Orthorhombic RuAuO3 from first principles

RuAuO3 was derived from RuAgO3 (Pmmm) by replacing Ag by Au.

How was it computed?
We optimised the atoms and lattice with plane-wave r2SCAN in our DFT code, keeping the symmetry. For comparison we relaxed it with the hybrid HSE06 (our DFT code), PBEsol (our DFT code) and the machine-learned potential MACE-MPA-0.

Computing times, on virtual CPUs of a shared AMD EPYC server
Method | k-points | One run
r2SCAN (our DFT code) | 12×10×7 | 44 s on 1 CPU
r2SCAN (VASP) | 12×10×7 | not given
PBEsol (our DFT code) | 12×10×7 | 33 s on 1 CPU
r2SCAN+rVV10 (our DFT code) | 12×10×7 | 1.8 min on 1 CPU
HSE06 (our DFT code) | 10×8×6 | 2 min on 2 CPUs
MACE-MPA-0 | n/a | under 1 s on 1 CPU
PBEsol+DMFT (w2dynamics) | 14×12×8 | not given
One run is the wall time to compute the 5-atom cell from scratch, at fixed geometry with those k-points, plus any analysis of its bands, orbitals and charges, which differs between methods. DMFT's k-points and times are for primitive cells, which can have fewer atoms, and one run covers its bands and all the iterations of its loop.

A machine-learned potential finds that this structure, once disturbed, distorts and gains at least 71 meV per atom. HSE06 tends to make a metal's bands too wide and its moments too large, so a GGA is often nearer to measurement. The density of states is a broadened average over interpolated bands, and can be 20% or more from the value at the Fermi level itself.

Where are the atoms?
The crystal is orthorhombic (Pmmm). Its primitive cell in extended XYZ format, in Å:
5
Lattice="3.0877 0 0 0 3.6178 0 0 0 5.3209" pbc="T T T"
O 1.544 0 2.66
O 0 1.809 1.3
O 0 1.809 4.02
Ru 1.544 1.809 2.66
Au 0 0 0

What does the calculation predict?
Property | Method and value
Formation energy (eV/atom) | r2SCAN gives −0.645, HSE06 gives −0.392, PBEsol gives −0.586, MACE-MPA-0 gives −0.668
Volume per atom (Å³) | r2SCAN gives 11.89, HSE06 gives 11.75, PBEsol gives 11.71, MACE-MPA-0 gives 12.07
Density of states at E_F (states/eV per atom) | r2SCAN gives 0.34, HSE06 gives 0.13, PBEsol gives 0.42
Highest phonon at Γ (cm⁻¹) | PBEsol gives 843, MACE-MPA-0 gives 722

It has no band gap in r2SCAN, and the states at the Fermi level are mainly Ru d and O p. It has none in HSE06 either. Dynamical mean-field theory (PBEsol+DMFT in w2dynamics; U = 4.8 eV and J = 0.62 eV on Ru d; a static U of 8 eV on O p) describes the paramagnet at 600 K. Such results depend on U and J, and some true Mott insulators stay metals. The paramagnet is a Fermi liquid. It has a mass enhancement of 1.1 and no large unscreened d moment.

What is known of its stability?
At 0 K, PBEsol finds it unstable against strain.